Relaxed structures: Mg2CdZnO4

Biaxial strain was applied to Mg2CdZnO4 in the (001) plane. Positive strain is tensile. Indices refer to the conventional cell of the ordered crystal (Pm). The atoms and the rest of the lattice relaxed, so that the only stress is the imposed one.

Mg2CdZnO4 (Pm), relaxed in r2SCAN (our DFT code):
{"group": "Pm", "cell": {"a": 5.308, "b": 3.319, "c": 5.829, "beta": 90.34}, "sites": [["Cd", "1a", 0.0026, 0, 0.6607], ["Mg", "1a", 0.4993, 0, 0.3254], ["Mg", "1b", 0.0009, 0.5, 0.1675], ["O", "1a", 0.1267, 0, 0.308], ["O", "1a", 0.5841, 0, 0.6625], ["O", "1b", 0.1354, 0.5, 0.8619], ["O", "1b", 0.626, 0.5, 0.1708], ["Zn", "1b", 0.5037, 0.5, 0.8432]]}

Mg2CdZnO4 (Pm), -0.8% biaxial strain in the (001) plane, relaxed in PBEsol (VASP):
{"group": "Pm", "cell": {"a": 5.284, "b": 3.298, "c": 5.869, "beta": 90.43}, "sites": [["Cd", "1a", 0.0035, 0, 0.6586], ["Mg", "1a", 0.4998, 0, 0.3266], ["Mg", "1b", 0.0003, 0.5, 0.1666], ["O", "1a", 0.126, 0, 0.3085], ["O", "1a", 0.5838, 0, 0.662], ["O", "1b", 0.1352, 0.5, 0.8629], ["O", "1b", 0.6246, 0.5, 0.1703], ["Zn", "1b", 0.5055, 0.5, 0.8445]]}

Mg2CdZnO4 (Pm), -0.8% biaxial strain in the (001) plane, relaxed in r2SCAN (our DFT code):
{"group": "Pm", "cell": {"a": 5.265, "b": 3.293, "c": 5.879, "beta": 90.35}, "sites": [["Cd", "1a", 0.0048, 0, 0.6591], ["Mg", "1a", 0.5002, 0, 0.3263], ["Mg", "1b", 0.0013, 0.5, 0.1666], ["O", "1a", 0.1257, 0, 0.3092], ["O", "1a", 0.583, 0, 0.6612], ["O", "1b", 0.134, 0.5, 0.8636], ["O", "1b", 0.6247, 0.5, 0.1696], ["Zn", "1b", 0.505, 0.5, 0.8443]]}

Mg2CdZnO4 (Pm), +0.8% biaxial strain in the (001) plane, relaxed in PBEsol (VASP):
{"group": "Pm", "cell": {"a": 5.369, "b": 3.351, "c": 5.766, "beta": 90.41}, "sites": [["Cd", "1a", 0.9995, 0, 0.6616], ["Mg", "1a", 0.4979, 0, 0.3247], ["Mg", "1b", 0.9996, 0.5, 0.1682], ["O", "1a", 0.1278, 0, 0.3058], ["O", "1a", 0.5861, 0, 0.665], ["O", "1b", 0.1378, 0.5, 0.8593], ["O", "1b", 0.627, 0.5, 0.1728], ["Zn", "1b", 0.5031, 0.5, 0.8425]]}

Mg2CdZnO4 (Pm), +0.8% biaxial strain in the (001) plane, relaxed in r2SCAN (our DFT code):
{"group": "Pm", "cell": {"a": 5.35, "b": 3.346, "c": 5.779, "beta": 90.34}, "sites": [["Cd", "1a", 0.0006, 0, 0.6623], ["Mg", "1a", 0.4985, 0, 0.3245], ["Mg", "1b", 0.0007, 0.5, 0.1683], ["O", "1a", 0.1276, 0, 0.3067], ["O", "1a", 0.5852, 0, 0.664], ["O", "1b", 0.1366, 0.5, 0.8602], ["O", "1b", 0.6271, 0.5, 0.1719], ["Zn", "1b", 0.5025, 0.5, 0.8421]]}

Mg2CdZnO4 (Pm), +1.6% biaxial strain in the (001) plane, relaxed in PBEsol (VASP):
{"group": "Pm", "cell": {"a": 5.412, "b": 3.378, "c": 5.716, "beta": 90.4}, "sites": [["Cd", "1a", 0.9976, 0, 0.6632], ["Mg", "1a", 0.4972, 0, 0.3238], ["Mg", "1b", 0.9995, 0.5, 0.169], ["O", "1a", 0.1286, 0, 0.3045], ["O", "1a", 0.5871, 0, 0.6666], ["O", "1b", 0.1389, 0.5, 0.8574], ["O", "1b", 0.6281, 0.5, 0.174], ["Zn", "1b", 0.5019, 0.5, 0.8415]]}

Mg2CdZnO4 (Pm), +1.6% biaxial strain in the (001) plane, relaxed in r2SCAN (our DFT code):
{"group": "Pm", "cell": {"a": 5.393, "b": 3.372, "c": 5.729, "beta": 90.33}, "sites": [["Cd", "1a", 0.9986, 0, 0.6639], ["Mg", "1a", 0.4978, 0, 0.3236], ["Mg", "1b", 0.0006, 0.5, 0.1691], ["O", "1a", 0.1284, 0, 0.3055], ["O", "1a", 0.5862, 0, 0.6655], ["O", "1b", 0.1377, 0.5, 0.8583], ["O", "1b", 0.6283, 0.5, 0.173], ["Zn", "1b", 0.5013, 0.5, 0.8411]]}

Mg2CdZnO4 (Pm), +1.6% biaxial strain in the (001) plane, other dimensions held, relaxed in PBEsol (VASP):
{"group": "Pm", "cell": {"a": 5.412, "b": 3.378, "c": 5.818, "beta": 90.42}, "sites": [["Cd", "1a", 0.0003, 0, 0.6621], ["Mg", "1a", 0.4978, 0, 0.3249], ["Mg", "1b", 0.9998, 0.5, 0.1678], ["O", "1a", 0.1273, 0, 0.3065], ["O", "1a", 0.5871, 0, 0.6653], ["O", "1b", 0.1376, 0.5, 0.8591], ["O", "1b", 0.6266, 0.5, 0.1721], ["Zn", "1b", 0.5022, 0.5, 0.8423]]}

Mg2CdZnO4 (Pm), +1.6% biaxial strain in the (001) plane, other dimensions held, relaxed in r2SCAN (our DFT code):
{"group": "Pm", "cell": {"a": 5.393, "b": 3.372, "c": 5.829, "beta": 90.35}, "sites": [["Cd", "1a", 0.0012, 0, 0.6627], ["Mg", "1a", 0.4983, 0, 0.3247], ["Mg", "1b", 0.0009, 0.5, 0.1679], ["O", "1a", 0.1272, 0, 0.3074], ["O", "1a", 0.5861, 0, 0.6643], ["O", "1b", 0.1365, 0.5, 0.8599], ["O", "1b", 0.6268, 0.5, 0.1712], ["Zn", "1b", 0.5017, 0.5, 0.8419]]}
